Relaxed structures: NaBrF

Hydrostatic pressure was applied to NaBrF. The atoms and the lattice relaxed at each pressure.

NaBrF (I4/mmm), unstable to distortion according to a learned potential, relaxed in LDA (VASP):
{"group": "I4/mmm", "cell": {"a": 3.407, "c": 18.367}, "sites": [["Br", "4e", 0, 0, 0.0637], ["F", "4e", 0, 0, 0.1954], ["Na", "4e", 0, 0, 0.3155]]}

NaBrF (I4/mmm), at 1.5 GPa, relaxed in LDA (VASP):
{"group": "I4/mmm", "cell": {"a": 3.358, "c": 18.206}, "sites": [["Br", "4e", 0, 0, 0.0641], ["F", "4e", 0, 0, 0.1957], ["Na", "4e", 0, 0, 0.3162]]}

NaBrF (I4/mmm), at 3 GPa, relaxed in LDA (VASP):
{"group": "I4/mmm", "cell": {"a": 3.319, "c": 18.064}, "sites": [["Br", "4e", 0, 0, 0.0645], ["F", "4e", 0, 0, 0.1961], ["Na", "4e", 0, 0, 0.3169]]}

NaBrF (I4/mmm), at 4.5 GPa, relaxed in LDA (VASP):
{"group": "I4/mmm", "cell": {"a": 3.285, "c": 17.937}, "sites": [["Br", "4e", 0, 0, 0.0648], ["F", "4e", 0, 0, 0.1964], ["Na", "4e", 0, 0, 0.3175]]}
